Relaxed structures: Cu2ZnSiSe2Te2

In Cu2ZnSiSe2Te2, every Zn atom was replaced by Cd or Hg. Each began in the structure of Cu2ZnSiSe2Te2, and the atoms and the lattice relaxed within its symmetry.

Cu2ZnSiSe2Te2 (Fmm2), relaxed in r2SCAN (our DFT code):
{"group": "Fmm2", "cell": {"a": 8.093, "b": 8.215, "c": 11.457}, "sites": [["Cu", "8b", 0.25, 0.25, 0.0001], ["Se", "8d", 0.2351, 0, 0.6103], ["Si", "4a", 0, 0, 0.7299], ["Te", "8c", 0, 0.2421, 0.8654], ["Zn", "4a", 0, 0, 0.2297]]}

Cu2ZnSiSe2Te2 (Fmm2), relaxed in vdW-DF3-opt2 (Quantum ESPRESSO):
{"group": "Fmm2", "cell": {"a": 8.121, "b": 8.233, "c": 11.464}, "sites": [["Cu", "8b", 0.25, 0.25, 0.0012], ["Se", "8d", 0.2368, 0, 0.6089], ["Si", "4a", 0, 0, 0.7295], ["Te", "8c", 0, 0.2432, 0.8661], ["Zn", "4a", 0, 0, 0.2292]]}

Cu2CdSiSe2Te2 (Fmm2), relaxed in r2SCAN (our DFT code):
{"group": "Fmm2", "cell": {"a": 8.386, "b": 8.458, "c": 11.34}, "sites": [["Cd", "4a", 0, 0, 0.2282], ["Cu", "8b", 0.25, 0.25, 0.4999], ["Se", "8d", 0.2213, 0, 0.6054], ["Si", "4a", 0, 0, 0.7296], ["Te", "8c", 0, 0.2302, 0.8715]]}

Cu2CdSiSe2Te2 (Fmm2), relaxed in vdW-DF3-opt2 (Quantum ESPRESSO):
{"group": "Fmm2", "cell": {"a": 8.405, "b": 8.464, "c": 11.369}, "sites": [["Cd", "4a", 0, 0, 0.228], ["Cu", "8b", 0.25, 0.25, 0.001], ["Se", "8d", 0.2228, 0, 0.6038], ["Si", "4a", 0, 0, 0.7291], ["Te", "8c", 0, 0.2311, 0.8723]]}

Cu2CdSiSe2Te2 (Fmm2), held on the lattice of Cu2ZnSiSe2Te2, relaxed in r2SCAN (our DFT code):
{"group": "Fmm2", "cell": {"a": 8.094, "b": 8.216, "c": 11.456}, "sites": [["Cd", "4a", 0, 0, 0.2268], ["Cu", "8b", 0.25, 0.25, 0.0011], ["Se", "8d", 0.2224, 0, 0.605], ["Si", "4a", 0, 0, 0.7307], ["Te", "8c", 0, 0.2318, 0.8708]]}

Cu2CdSiSe2Te2 (Fmm2), held on the lattice of Cu2ZnSiSe2Te2, relaxed in PBEsol (our DFT code):
{"group": "Fmm2", "cell": {"a": 8.049, "b": 8.162, "c": 11.347}, "sites": [["Cd", "4a", 0, 0, 0.2267], ["Cu", "8b", 0.25, 0.25, 0.0014], ["Se", "8d", 0.2242, 0, 0.6034], ["Si", "4a", 0, 0, 0.7307], ["Te", "8c", 0, 0.233, 0.872]]}
